Relaxed structures: Tl2SiF6

One point defect at a time was put into Tl2SiF6: F vacancy; Tl vacancy; Cu interstitial. The perfect cell has 36 atoms. Its lattice was held, and the atoms relaxed.

Tl2SiF6 (Fm-3m), relaxed in PBEsol:
{"group": "Fm-3m", "cell": {"a": 8.427}, "sites": [["F", "24e", 0, 0, 0.2026], ["Si", "4a", 0, 0, 0], ["Tl", "8c", 0.25, 0.25, 0.25]]}

Tl2SiF6 (Fm-3m), relaxed in r2SCAN+rVV10:
{"group": "Fm-3m", "cell": {"a": 8.335}, "sites": [["F", "24e", 0, 0, 0.2038], ["Si", "4a", 0, 0, 0], ["Tl", "8c", 0.25, 0.25, 0.25]]}

A neutral F vacancy in Tl2SiF6 (Fm-3m), 36-atom cell, spin-polarized, relaxed in PBEsol:
{"group": "P4mm", "cell": {"a": 8.427, "c": 8.427}, "sites": [["F", "1a", 0, 0, 0.2063], ["F", "1a", 0, 0, 0.801], ["F", "1b", 0.5, 0.5, 0.7859], ["F", "2c", 0, 0.5, 0.2993], ["F", "2c", 0, 0.5, 0.7045], ["F", "4e", 0, 0.2027, 0.0031], ["F", "4e", 0, 0.2975, 0.5022], ["F", "4f", 0.2027, 0.5, 0.502], ["F", "4f", 0.2982, 0.5, 0.9948], ["Si", "1a", 0, 0, 0.0055], ["Si", "1b", 0.5, 0.5, 0.9842], ["Si", "2c", 0, 0.5, 0.5018], ["Tl", "4d", 0.2442, 0.2442, 0.7477], ["Tl", "4d", 0.2564, 0.2564, 0.251]]}

A neutral F vacancy in Tl2SiF6 (Fm-3m), 36-atom cell, spin-polarized, relaxed in r2SCAN+rVV10:
{"group": "P4mm", "cell": {"a": 8.335, "c": 8.335}, "sites": [["F", "1a", 0, 0, 0.2091], ["F", "1a", 0, 0, 0.8017], ["F", "1b", 0.5, 0.5, 0.788], ["F", "2c", 0, 0.5, 0.2971], ["F", "2c", 0, 0.5, 0.7047], ["F", "4e", 0, 0.2039, 0.005], ["F", "4e", 0, 0.2964, 0.5007], ["F", "4f", 0.2038, 0.5, 0.5013], ["F", "4f", 0.2955, 0.5, 0.9943], ["Si", "1a", 0, 0, 0.0066], ["Si", "1b", 0.5, 0.5, 0.9891], ["Si", "2c", 0, 0.5, 0.5009], ["Tl", "4d", 0.2462, 0.2462, 0.7487], ["Tl", "4d", 0.2557, 0.2557, 0.2494]]}

A neutral Tl vacancy in Tl2SiF6 (Fm-3m), 36-atom cell, spin-polarized, relaxed in PBEsol:
{"group": "P-43m", "cell": {"a": 8.427}, "sites": [["F", "12i", 0.0277, 0.228, 0.772], ["F", "12i", 0.2297, 0.2297, 0.5672], ["Si", "4e", 0.2325, 0.2325, 0.7675], ["Tl", "1a", 0, 0, 0], ["Tl", "3c", 0, 0.5, 0.5], ["Tl", "3d", 0, 0, 0.5]]}

A neutral Tl vacancy in Tl2SiF6 (Fm-3m), 36-atom cell, spin-polarized, relaxed in r2SCAN+rVV10:
{"group": "P-43m", "cell": {"a": 8.335}, "sites": [["F", "12i", 0.0282, 0.2295, 0.7705], ["F", "12i", 0.2315, 0.2315, 0.5643], ["Si", "4e", 0.2346, 0.2346, 0.7654], ["Tl", "1a", 0, 0, 0], ["Tl", "3c", 0, 0.5, 0.5], ["Tl", "3d", 0, 0, 0.5]]}

A neutral Cu interstitial in Tl2SiF6 (Fm-3m), 36-atom cell, relaxed in PBEsol:
{"group": "Amm2", "cell": {"a": 8.427, "b": 11.918, "c": 11.918}, "sites": [["Cu", "2a", 0, 0, 0.691], ["F", "4c", 0.2981, 0, 0.0088], ["F", "4c", 0.2982, 0, 0.4877], ["F", "4d", 0, 0.1365, 0.149], ["F", "4d", 0, 0.1423, 0.3518], ["F", "4d", 0, 0.1562, 0.8442], ["F", "4d", 0, 0.165, 0.6361], ["F", "4e", 0.5, 0.1013, 0.1129], ["F", "4e", 0.5, 0.1016, 0.3845], ["F", "4e", 0.5, 0.1031, 0.5853], ["F", "4e", 0.5, 0.1036, 0.9124], ["F", "8f", 0.2019, 0.2427, 0.2456], ["Si", "2b", 0.5, 0, 0.0132], ["Si", "2b", 0.5, 0, 0.484], ["Si", "4d", 0, 0.2392, 0.2476], ["Tl", "4c", 0.2483, 0, 0.2483], ["Tl", "4c", 0.3043, 0, 0.7472], ["Tl", "8f", 0.2495, 0.2474, 0.9945]]}
